Crystal record: Sn4Te5 (I4/m)

Sn4Te5 was derived from Sn4S5 (I4/m) by replacing S by Te.

Structure relaxed by PBEsol in our DFT code. Relaxed separately: the hybrid HSE06 (our DFT code), the machine-learned potential MACE-MPA-0 and mBEEF (VASP).

Computing times, on virtual CPUs of a shared AMD EPYC server
Method | k-points | One run
PBEsol (our DFT code) | 6×6×6 | 42 s on 1 CPU
mBEEF (VASP) | 6×6×6 | not given
r2SCAN (our DFT code) | 6×6×6 | 49 s on 1 CPU
HSE06 (our DFT code) | 6×6×6 | 59 s on 12 CPUs
MACE-MPA-0 | n/a | under 1 s on 1 CPU
One run is the wall time to compute the 9-atom cell from scratch, at fixed geometry with those k-points, plus any analysis of its bands, orbitals and charges, which differs between methods.

HSE06 tends to make a metal's bands too wide and its moments too large, so a GGA is often nearer to measurement. mBEEF is a meta-GGA that was fitted to molecules, solids and adsorption together. The density of states is a broadened average over interpolated bands, and can be 20% or more from the value at the Fermi level itself.

The crystal is tetragonal (I4/m). Its primitive cell in extended XYZ format, in Å:
9
Lattice="1.2542 -2.8107 -6.7952 1.2542 -2.8107 6.7952 -7.4596 0.0416 0" pbc="T T T"
Te 0 0 0
Te -5.028 -2.244 2.644
Te 0.077 -3.336 -2.644
Te -3.791 -1.692 -1.289
Te -1.16 -3.888 1.289
Sn -2.402 -1.072 1.472
Sn -2.549 -4.508 -1.472
Sn -4.861 -2.169 -4.165
Sn -0.09 -3.41 4.165

Formation energy (eV/atom): PBEsol gives −0.213, HSE06 gives −0.195, MACE-MPA-0 gives −0.247, mBEEF gives −0.181
Volume per atom (Å³): PBEsol gives 31.58, HSE06 gives 32.62, MACE-MPA-0 gives 33.30, mBEEF gives 32.67
Bulk modulus (GPa): PBEsol gives 35, HSE06 gives 34, MACE-MPA-0 gives 27
Density of states at E_F (states/eV per atom): PBEsol gives 0.60, HSE06 gives 0.52, mBEEF gives 0.60
Shear modulus (GPa): PBEsol gives 13, HSE06 gives 12, MACE-MPA-0 gives 14
Debye temperature from elasticity (K): PBEsol gives 150, HSE06 gives 142, MACE-MPA-0 gives 158

It has no band gap in PBEsol, and the states at the Fermi level are mainly Te p and Sn s. It has none in HSE06 either.

At 0 K, PBEsol finds a vibration that is very soft or unstable, though r2SCAN in our DFT code finds no imaginary vibration at the zone centre.